Computed properties of RuNi5Cu (P-6m2)

RuNi5Cu was built from RuCo5Cu (P-6m2; itself made from Co by substitution) by replacing Co by Ni.

VASP relaxed the cell in PBE, with PBE PAW potentials (Ni, Cu, Ru_pv), a 500 eV cutoff, Gaussian smearing of 0.1 eV. A copy was also relaxed with the machine-learned potential SevenNet-l3i5.

Computing times, on virtual CPUs of a shared server
Method | k-points | One run
PBE (VASP) | 13×13×1 | 8.3 min on 16 CPUs
SevenNet-l3i5 | n/a | 1.5 s on 1 CPU
One run is the wall time to compute the 14-atom cell from scratch, at fixed geometry with those k-points, plus any analysis of its bands, orbitals and charges, which differs between methods.

The density of states is a broadened average over interpolated bands, and can be 20% or more from the value at the Fermi level itself. The spins were started parallel, and another order may lie lower.

The crystal is hexagonal (P-6m2). Its primitive cell in POSCAR format:
RuNi5Cu
1.0
0 2.2146 1.2786
0 -2.2146 1.2786
28.7334 0 0
Ni Cu Ru
10 2 2
Direct
0.3333 0.6667 0.9307
0.6667 0.3333 0
0.3333 0.6667 0.0693
0.3333 0.6667 0.2137
0.6667 0.3333 0.2828
0.3333 0.6667 0.3532
0.3333 0.6667 0.5
0.3333 0.6667 0.6468
0.6667 0.3333 0.7172
0.3333 0.6667 0.7863
0.6667 0.3333 0.1415
0.6667 0.3333 0.8585
0.6667 0.3333 0.4259
0.6667 0.3333 0.5741

Property | PBE | SevenNet-l3i5
Formation energy (eV/atom) | 0.090 | 0.071
Spin moment per atom (μB) | 0.32 | n/a
Volume per atom (Å³) | 11.62 | 11.49
Bulk modulus (GPa) | n/a | 188
Density of states within 0.4 eV of E_F (states/eV per atom) | 1.50 | n/a

It has no band gap in PBE, and the states at the Fermi level are mainly Ni d. Local-orbital PBE in the program CP2K has no result, as it didn't converge within the allowed steps.

At 0 K, SevenNet-l3i5 finds no imaginary vibration at the zone centre. In PBE it is unstable against its elements.